Relaxed structures: ScHf2B6

In ScHf2B6, one Hf atom in 12 was replaced by Zr or W. All runs used one cell of 54 atoms, in which the atoms and the lattice relaxed.

Zr substituting for Hf in ScHf2B6 (P-31m), 1 in 12, relaxed in r2SCAN (VASP):
{"group": "R32", "cell": {"a": 9.418, "c": 20.946}, "sites": [["B", "18f", 0.1105, 0.5552, 0.083], ["B", "18f", 0.1105, 0.5552, 0.2505], ["B", "18f", 0.111, 0.8889, 0.0834], ["B", "18f", 0.1111, 0.8889, 0.2502], ["B", "18f", 0.1111, 0.8889, 0.7501], ["B", "18f", 0.1111, 0.8889, 0.9168], ["Hf", "3a", 0, 0, 0], ["Hf", "6c", 0, 0, 0.1666], ["Hf", "6c", 0, 0, 0.3334], ["Hf", "9d", 0, 0.3332, 0], ["Hf", "9e", 0, 0.3335, 0.5], ["Sc", "9d", 0, 0.6668, 0], ["Sc", "9e", 0, 0.6665, 0.5], ["Zr", "3b", 0, 0, 0.5]]}

Zr substituting for Hf in ScHf2B6 (P-31m), 1 in 12, relaxed in PBEsol (VASP):
{"group": "R32", "cell": {"a": 9.385, "c": 20.742}, "sites": [["B", "18f", 0.1105, 0.5553, 0.0831], ["B", "18f", 0.1105, 0.5554, 0.2504], ["B", "18f", 0.111, 0.8888, 0.0834], ["B", "18f", 0.111, 0.8888, 0.2502], ["B", "18f", 0.111, 0.8887, 0.7501], ["B", "18f", 0.111, 0.8887, 0.9168], ["Hf", "3a", 0, 0, 0], ["Hf", "6c", 0, 0, 0.1666], ["Hf", "6c", 0, 0, 0.3334], ["Hf", "9d", 0, 0.3332, 0], ["Hf", "9e", 0, 0.3335, 0.5], ["Sc", "9d", 0, 0.6668, 0], ["Sc", "9e", 0, 0.6666, 0.5], ["Zr", "3b", 0, 0, 0.5]]}

W substituting for Hf in ScHf2B6 (P-31m), 1 in 12, relaxed in r2SCAN (VASP):
{"group": "R32", "cell": {"a": 9.382, "c": 20.823}, "sites": [["B", "18f", 0.1099, 0.8894, 0.4172], ["B", "18f", 0.1101, 0.8895, 0.5829], ["B", "18f", 0.1106, 0.5555, 0.7503], ["B", "18f", 0.1107, 0.5556, 0.9162], ["B", "18f", 0.1108, 0.5554, 0.5829], ["B", "18f", 0.1109, 0.5554, 0.417], ["Hf", "3a", 0, 0, 0], ["Hf", "6c", 0, 0, 0.1665], ["Hf", "6c", 0, 0, 0.3334], ["Hf", "9d", 0, 0.3336, 0], ["Hf", "9e", 0, 0.3325, 0.5], ["Sc", "9d", 0, 0.6663, 0], ["Sc", "9e", 0, 0.6676, 0.5], ["W", "3b", 0, 0, 0.5]]}

W substituting for Hf in ScHf2B6 (P-31m), 1 in 12, relaxed in PBEsol (VASP):
{"group": "R32", "cell": {"a": 9.353, "c": 20.616}, "sites": [["B", "18f", 0.1099, 0.8893, 0.4173], ["B", "18f", 0.11, 0.8893, 0.5828], ["B", "18f", 0.1105, 0.5555, 0.7503], ["B", "18f", 0.1106, 0.5557, 0.9163], ["B", "18f", 0.1108, 0.5554, 0.583], ["B", "18f", 0.1109, 0.5555, 0.417], ["Hf", "3a", 0, 0, 0], ["Hf", "6c", 0, 0, 0.1665], ["Hf", "6c", 0, 0, 0.3334], ["Hf", "9d", 0, 0.3336, 0], ["Hf", "9e", 0, 0.3326, 0.5], ["Sc", "9d", 0, 0.6663, 0], ["Sc", "9e", 0, 0.6675, 0.5], ["W", "3b", 0, 0, 0.5]]}
